Relaxed structures: Ga2BAs3

One point defect at a time was put into Ga2BAs3: As-on-B antisite; Ga vacancy; Ga-on-As antisite (next to 4 Ga). The perfect cell has 54 atoms. Its lattice was held, and the atoms relaxed.

A neutral As-on-B antisite in Ga2BAs3 (I-4m2), 54-atom cell, relaxed in r2SCAN (our DFT code):
{"group": "I-4m2", "cell": {"a": 11.323, "c": 16.44}, "sites": [["As", "2b", 0, 0, 0.5], ["As", "2c", 0, 0.5, 0.25], ["As", "4f", 0, 0.5, 0.5686], ["As", "8h", 0.167, 0.333, 0.75], ["As", "8i", 0, 0.1641, 0.2549], ["As", "8i", 0, 0.1654, 0.9303], ["As", "8i", 0, 0.1977, 0.5725], ["As", "16j", 0.1635, 0.3314, 0.0691], ["B", "8g", 0.165, 0.165, 0], ["B", "8i", 0, 0.3446, 0.4988], ["Ga", "4e", 0, 0, 0.1623], ["Ga", "8i", 0, 0.3299, 0.163], ["Ga", "8i", 0, 0.3329, 0.8399], ["Ga", "16j", 0.1686, 0.1701, 0.6584]]}

A neutral As-on-B antisite in Ga2BAs3 (I-4m2), 54-atom cell, relaxed in PBEsol (GPAW):
{"group": "I-4m2", "cell": {"a": 11.332, "c": 16.507}, "sites": [["As", "2a", 0, 0, 0], ["As", "2d", 0, 0.5, 0.75], ["As", "4f", 0, 0.5, 0.0676], ["As", "8h", 0.1671, 0.3329, 0.25], ["As", "8i", 0, 0.1638, 0.7551], ["As", "8i", 0, 0.1653, 0.4316], ["As", "8i", 0, 0.1984, 0.0714], ["As", "16j", 0.1632, 0.3314, 0.5677], ["B", "8g", 0.165, 0.165, 0.5], ["B", "8i", 0, 0.3452, 0.9981], ["Ga", "4e", 0, 0, 0.3383], ["Ga", "8i", 0, 0.3295, 0.6628], ["Ga", "8i", 0, 0.3327, 0.3404], ["Ga", "16j", 0.169, 0.1701, 0.1577]]}

A neutral Ga vacancy in Ga2BAs3 (I-4m2), 54-atom cell, relaxed in r2SCAN (our DFT code):
{"group": "Imm2", "cell": {"a": 11.323, "b": 11.323, "c": 16.44}, "sites": [["As", "2a", 0, 0, 0.2507], ["As", "2a", 0, 0, 0.5686], ["As", "2a", 0, 0, 0.9289], ["As", "4c", 0.1469, 0.5, 0.4321], ["As", "4c", 0.1678, 0.5, 0.7509], ["As", "4c", 0.1683, 0.5, 0.0665], ["As", "4d", 0, 0.3314, 0.5721], ["As", "4d", 0, 0.3328, 0.93], ["As", "4d", 0, 0.3602, 0.2532], ["As", "8e", 0.1644, 0.1687, 0.4307], ["As", "8e", 0.166, 0.1657, 0.068], ["As", "8e", 0.1702, 0.1656, 0.7496], ["B", "2b", 0, 0.5, 0.9985], ["B", "4c", 0.1643, 0, 0.4986], ["B", "4d", 0, 0.1656, 0.9989], ["B", "8e", 0.163, 0.3345, 0.5008], ["Ga", "2b", 0, 0.5, 0.6617], ["Ga", "4c", 0.1658, 0, 0.1602], ["Ga", "4c", 0.1793, 0, 0.8409], ["Ga", "4d", 0, 0.164, 0.6625], ["Ga", "4d", 0, 0.1792, 0.3367], ["Ga", "8e", 0.1606, 0.3343, 0.1599], ["Ga", "8e", 0.1681, 0.3317, 0.84]]}

A neutral Ga vacancy in Ga2BAs3 (I-4m2), 54-atom cell, relaxed in PBEsol (GPAW):
{"group": "Imm2", "cell": {"a": 11.332, "b": 11.332, "c": 16.507}, "sites": [["As", "2a", 0, 0, 0.2514], ["As", "2a", 0, 0, 0.5673], ["As", "2a", 0, 0, 0.9296], ["As", "4c", 0.1438, 0.5, 0.4325], ["As", "4c", 0.168, 0.5, 0.7508], ["As", "4c", 0.1682, 0.5, 0.065], ["As", "4d", 0, 0.3309, 0.571], ["As", "4d", 0, 0.3327, 0.931], ["As", "4d", 0, 0.3681, 0.2559], ["As", "8e", 0.164, 0.1688, 0.4319], ["As", "8e", 0.1657, 0.166, 0.0667], ["As", "8e", 0.1713, 0.165, 0.7493], ["B", "2b", 0, 0.5, 0.9981], ["B", "4c", 0.1641, 0, 0.4983], ["B", "4d", 0, 0.1654, 0.9986], ["B", "8e", 0.1633, 0.3344, 0.5009], ["Ga", "2b", 0, 0.5, 0.6612], ["Ga", "4c", 0.1652, 0, 0.1594], ["Ga", "4c", 0.1806, 0, 0.8422], ["Ga", "4d", 0, 0.1638, 0.6626], ["Ga", "4d", 0, 0.1814, 0.3364], ["Ga", "8e", 0.1582, 0.3347, 0.1597], ["Ga", "8e", 0.1683, 0.3313, 0.8403]]}

A neutral Ga-on-As antisite (next to 4 Ga) in Ga2BAs3 (I-4m2), 54-atom cell, relaxed in r2SCAN (our DFT code):
{"group": "I-4m2", "cell": {"a": 11.323, "c": 16.44}, "sites": [["As", "4e", 0, 0, 0.3202], ["As", "8g", 0.1674, 0.1674, 0.5], ["As", "8i", 0, 0.328, 0.9991], ["As", "8i", 0, 0.3338, 0.6809], ["As", "8i", 0, 0.3349, 0.3202], ["As", "16j", 0.1668, 0.167, 0.1834], ["B", "2c", 0, 0.5, 0.25], ["B", "8h", 0.1667, 0.3333, 0.75], ["B", "8i", 0, 0.1679, 0.252], ["Ga", "2a", 0, 0, 0], ["Ga", "4f", 0, 0.5, 0.5892], ["Ga", "8i", 0, 0.1591, 0.9054], ["Ga", "8i", 0, 0.1674, 0.5893], ["Ga", "16j", 0.1657, 0.3314, 0.0899]]}

A neutral Ga-on-As antisite (next to 4 Ga) in Ga2BAs3 (I-4m2), 54-atom cell, relaxed in PBEsol (GPAW):
{"group": "I-4m2", "cell": {"a": 11.332, "c": 16.507}, "sites": [["As", "4e", 0, 0, 0.319], ["As", "8g", 0.1675, 0.1675, 0.5], ["As", "8i", 0, 0.3269, 0.9988], ["As", "8i", 0, 0.334, 0.6821], ["As", "8i", 0, 0.3352, 0.3191], ["As", "16j", 0.1666, 0.1671, 0.1851], ["B", "2c", 0, 0.5, 0.25], ["B", "8h", 0.1665, 0.3335, 0.75], ["B", "8i", 0, 0.168, 0.2524], ["Ga", "2a", 0, 0, 0], ["Ga", "4f", 0, 0.5, 0.5892], ["Ga", "8i", 0, 0.1582, 0.9045], ["Ga", "8i", 0, 0.1675, 0.5898], ["Ga", "16j", 0.1655, 0.3311, 0.0905]]}
